Relaxed structures: C

The crystal structure of C was changed from P63/mmc to diamond or R-3m. The composition was held, and the atoms and the lattice relaxed within each structure's symmetry.

C (Fd-3m), relaxed in optB88-vdW (VASP):
{"group": "Fd-3m", "origin": 2, "cell": {"a": 3.575}, "sites": [["C", "8b", 0.125, 0.125, 0.625]]}

C (R-3m), relaxed in rev-vdW-DF2 (Quantum ESPRESSO):
{"group": "R-3m", "cell": {"a": 2.468, "c": 20.411}, "sites": [["C", "6c", 0, 0, 0.0807], ["C", "6c", 0, 0, 0.2526]]}

C (R-3m), relaxed in optB88-vdW (VASP):
{"group": "R-3m", "cell": {"a": 2.465, "c": 20.481}, "sites": [["C", "6c", 0, 0, 0.0809], ["C", "6c", 0, 0, 0.2524]]}
